Relaxed structures: NaLi6Sc

In NaLi6Sc, every Na atom was replaced by K, La or Pb. Each began in the structure of NaLi6Sc, and the atoms and the lattice relaxed within its symmetry.

NaLi6Sc (R-3m), relaxed in PBEsol (VASP):
{"group": "R-3m", "cell": {"a": 4.978, "c": 24.542}, "sites": [["Li", "6c", 0, 0, 0.126], ["Li", "6c", 0, 0, 0.2593], ["Li", "6c", 0, 0, 0.3776], ["Na", "3b", 0, 0, 0.5], ["Sc", "3a", 0, 0, 0]]}

PbLi6Sc (R-3m), held on the lattice of NaLi6Sc, relaxed in PBEsol (VASP) (doubtful):
{"group": "R-3m", "cell": {"a": 4.977, "c": 24.554}, "sites": [["Li", "6c", 0, 0, 0.1329], ["Li", "6c", 0, 0, 0.2498], ["Li", "6c", 0, 0, 0.3801], ["Pb", "3b", 0, 0, 0.5], ["Sc", "3a", 0, 0, 0]]}
